Relaxed structures: WMoN2

In WMoN2, one W atom in 8 was replaced by Sb or Bi. All runs used one cell of 32 atoms, in which the atoms and the lattice relaxed.

Sb substituting for W in WMoN2 (Pmm2), 1 in 8, relaxed in PBEsol (VASP):
{"group": "Fmm2", "cell": {"a": 11.483, "b": 11.6, "c": 9.922}, "sites": [["Mo", "8d", 0.1282, 0, 0.8631], ["Mo", "8d", 0.1362, 0, 0.376], ["Mo", "16e", 0.1259, 0.2492, 0.874], ["N", "8c", 0, 0.122, 0.79], ["N", "8c", 0, 0.1433, 0.2973], ["N", "16e", 0.1256, 0.1242, 0.5442], ["N", "16e", 0.1298, 0.1404, 0.041], ["N", "16e", 0.2499, 0.1282, 0.2891], ["Sb", "4a", 0, 0, 0.1279], ["W", "4a", 0, 0, 0.6242], ["W", "8b", 0.25, 0.25, 0.1253], ["W", "8c", 0, 0.2459, 0.628], ["W", "8d", 0.2463, 0, 0.631]]}

Bi substituting for W in WMoN2 (Pmm2), 1 in 8, relaxed in PBEsol (VASP):
{"group": "Fmm2", "cell": {"a": 11.533, "b": 11.68, "c": 9.937}, "sites": [["Bi", "4a", 0, 0, 0.1271], ["Mo", "8d", 0.1303, 0, 0.8596], ["Mo", "8d", 0.1403, 0, 0.3771], ["Mo", "16e", 0.1259, 0.249, 0.8739], ["N", "8c", 0, 0.122, 0.7907], ["N", "8c", 0, 0.1474, 0.2979], ["N", "16e", 0.1257, 0.1244, 0.5446], ["N", "16e", 0.1302, 0.144, 0.0405], ["N", "16e", 0.2493, 0.1304, 0.2893], ["W", "4a", 0, 0, 0.624], ["W", "8b", 0.25, 0.25, 0.125], ["W", "8c", 0, 0.2443, 0.6281], ["W", "8d", 0.2433, 0, 0.6327]]}
